Crystal record: BiAsPI (P3m1)

BiAsPI was built from BiSbPI (P3m1; itself made from BiTe by substitution) by replacing Sb by As.

Structure relaxed by PBE+D3(BJ) in the program VASP.

Computing times, on virtual CPUs of a shared server
Method | k-points | One run
PBE+D3(BJ) (VASP) | 9×9×1 | 4.3 min on 1 CPU
One run is the wall time to compute the 12-atom cell from scratch, at fixed geometry with those k-points, plus any analysis of its bands, orbitals and charges, which differs between methods.

A machine-learned potential finds that this structure, once disturbed, distorts and gains at least 26 meV per atom. The density of states is a broadened average over interpolated bands, and can be 20% or more from the value at the Fermi level itself. The formation energy's elemental references include the I2 molecule and orthorhombic P.

The crystal is trigonal, P3m1 (No. 156), with a = 3.841 Å, c = 24.708 Å. Its sites are P 1b (1/3, 2/3, 0.0783), 1a (0, 0, 0.6019), 1c (2/3, 1/3, 0.2330); As 1b (1/3, 2/3, 0.2811), 1c (2/3, 1/3, 0.4711), 1b (1/3, 2/3, 0.5232); I 1c (2/3, 1/3, 0.9761), 1a (0, 0, 0.3731), 1b (1/3, 2/3, 0.7798); Bi 1c (2/3, 1/3, 0.6636), 1a (0, 0, 0.8802), 1a (0, 0, 0.1385).

Property | PBE+D3(BJ)
Formation energy (eV/atom) | −0.059
Volume per atom (Å³) | 26.31
Density of states within 0.4 eV of E_F (states/eV per atom) | 0.37

It has no band gap in PBE+D3(BJ).